Relaxed structures: Ca2AgAuAs2

The Ag and Au atoms of Ca2AgAuAs2 were arranged in different patterns on the sites that they share. All patterns used one cell of 24 atoms with 8 of these sites, and the atoms and the lattice relaxed.

Ca2AgAuAs2 (P-6m2), relaxed in PBEsol (VASP):
{"group": "P-6m2", "cell": {"a": 4.402, "c": 7.78}, "sites": [["Ag", "1c", "1/3", "2/3", 0], ["As", "1d", "1/3", "2/3", 0.5], ["As", "1e", "2/3", "1/3", 0], ["Au", "1f", "2/3", "1/3", 0.5], ["Ca", "2g", 0, 0, 0.2502]]}

Ca2AgAuAs2 (Pmma), relaxed in r2SCAN (VASP):
{"group": "Pmma", "cell": {"a": 7.907, "b": 4.437, "c": 7.666}, "sites": [["Ag", "2e", 0.25, 0, 0.1674], ["As", "2e", 0.25, 0, 0.8334], ["As", "2f", 0.25, 0.5, 0.3323], ["Au", "2f", 0.25, 0.5, 0.6668], ["Ca", "2b", 0, 0.5, 0], ["Ca", "2c", 0, 0, 0.5]]}

Ca2AgAuAs2 (Pmma), relaxed in PBEsol (VASP):
{"group": "Pmma", "cell": {"a": 7.78, "b": 4.406, "c": 7.616}, "sites": [["Ag", "2f", 0.25, 0.5, 0.1674], ["As", "2e", 0.25, 0, 0.3321], ["As", "2f", 0.25, 0.5, 0.8337], ["Au", "2e", 0.25, 0, 0.6664], ["Ca", "2a", 0, 0, 0], ["Ca", "2d", 0, 0.5, 0.5]]}

Ca2AgAuAs2 (Amm2), relaxed in PBEsol (VASP):
{"group": "Amm2", "cell": {"a": 7.779, "b": 8.805, "c": 15.248}, "sites": [["Ag", "2a", 0, 0, 0.3331], ["Ag", "2b", 0.5, 0, 0.6666], ["Ag", "4d", 0, 0.2496, 0.0836], ["As", "2a", 0, 0, 0.1667], ["As", "2a", 0, 0, 0.6661], ["As", "2b", 0.5, 0, 0.3331], ["As", "2b", 0.5, 0, 0.8328], ["As", "4d", 0, 0.2493, 0.417], ["As", "4e", 0.5, 0.2494, 0.5836], ["Au", "2a", 0, 0, 0.8333], ["Au", "2b", 0.5, 0, 0.1662], ["Au", "4e", 0.5, 0.2496, 0.9168], ["Ca", "4c", 0.2512, 0, 0.9987], ["Ca", "4c", 0.2514, 0, 0.4987], ["Ca", "8f", 0.249, 0.25, 0.2513]]}

Ca2AgAuAs2 (Pmmn), relaxed in r2SCAN (VASP):
{"group": "Pmmn", "origin": 2, "cell": {"a": 4.437, "b": 7.905, "c": 7.672}, "sites": [["Ag", "2b", 0.25, 0.75, 0.9182], ["As", "2a", 0.25, 0.25, 0.9173], ["As", "2b", 0.25, 0.75, 0.5846], ["Au", "2a", 0.25, 0.25, 0.5827], ["Ca", "4e", 0.25, 0.5027, 0.2555]]}

Ca2AgAuAs2 (Pmmn), relaxed in PBEsol (VASP):
{"group": "Pmmn", "origin": 2, "cell": {"a": 4.408, "b": 7.779, "c": 7.619}, "sites": [["Ag", "2b", 0.25, 0.75, 0.918], ["As", "2a", 0.25, 0.25, 0.9179], ["As", "2b", 0.25, 0.75, 0.5846], ["Au", "2a", 0.25, 0.25, 0.5833], ["Ca", "4e", 0.25, 0.5023, 0.255]]}
